Relaxed structures: TaMoS4

Biaxial strain was applied to a sheet of TaMoS4 in its plane. Positive strain is tensile. Only the atoms relaxed in the strained cells.

A sheet of TaMoS4, +1.5% biaxial strain in its plane, relaxed in PBE (Quantum ESPRESSO):
6
Lattice="0 3.3246 0 -5.7703 0 0 0 0 16.1402" pbc="T T F"
S -1.937 0 6.524
S -4.778 1.662 6.549
Mo -3.831 0 8.07
Ta -0.973 1.662 8.07
S -1.937 0 9.616
S -4.778 1.662 9.591

A sheet of TaMoS4, +3% biaxial strain in its plane, relaxed in PBE (Quantum ESPRESSO):
6
Lattice="0 3.3737 0 -5.8556 0 0 0 0 16.1402" pbc="T T F"
S -1.966 0 6.539
S -4.849 1.687 6.566
Mo -3.887 0 8.07
Ta -0.988 1.687 8.07
S -1.966 0 9.601
S -4.849 1.687 9.575

A sheet of TaMoS4, +4.5% biaxial strain in its plane, relaxed in PBE (Quantum ESPRESSO):
6
Lattice="0 3.4228 0 -5.9408 0 0 0 0 16.1402" pbc="T T F"
S -1.994 0 6.554
S -4.92 1.711 6.581
Mo -3.943 0 8.07
Ta -1.002 1.711 8.07
S -1.994 0 9.587
S -4.92 1.711 9.559
